Relaxed structures: Co5Pb

In Co5Pb, the spins of the Co atoms were started parallel, alternating in sign from one plane of Co to the next, or absent. Indices refer to the conventional cell of the ordered crystal (Cmmm). On the tetragonal axes of the simpler crystal in which Co and Pb aren't told apart, (100) is of the type {110}. The atoms, the lattice and the sizes of the moments relaxed in each state.

Co5Pb (Cmmm), spins ferromagnetic, relaxed in PBEsol (VASP):
{"group": "Cmmm", "cell": {"a": 3.681, "b": 10.927, "c": 3.65}, "sites": [["Co", "2a", 0, 0, 0], ["Co", "4i", 0, 0.3186, 0], ["Co", "4j", 0, 0.1817, 0.5], ["Pb", "2c", 0, 0.5, 0.5]]}

Co5Pb (Cmmm), spins ferromagnetic, relaxed in r2SCAN (GPAW) (doubtful):
{"group": "Cmmm", "cell": {"a": 3.916, "b": 10.288, "c": 3.905}, "sites": [["Co", "2a", 0, 0, 0], ["Co", "4i", 0, 0.3147, 0], ["Co", "4j", 0, 0.1812, 0.5], ["Pb", "2c", 0, 0.5, 0.5]]}

Co5Pb (Cmmm), no spin, relaxed in PBEsol (VASP):
{"group": "Cmmm", "cell": {"a": 3.619, "b": 10.899, "c": 3.603}, "sites": [["Co", "2a", 0, 0, 0], ["Co", "4i", 0, 0.3188, 0], ["Co", "4j", 0, 0.1794, 0.5], ["Pb", "2c", 0, 0.5, 0.5]]}

Co5Pb (Cmmm), no spin, relaxed in r2SCAN (GPAW):
{"group": "Cmmm", "cell": {"a": 3.637, "b": 10.938, "c": 3.623}, "sites": [["Co", "2a", 0, 0, 0], ["Co", "4i", 0, 0.3196, 0], ["Co", "4j", 0, 0.179, 0.5], ["Pb", "2c", 0, 0.5, 0.5]]}
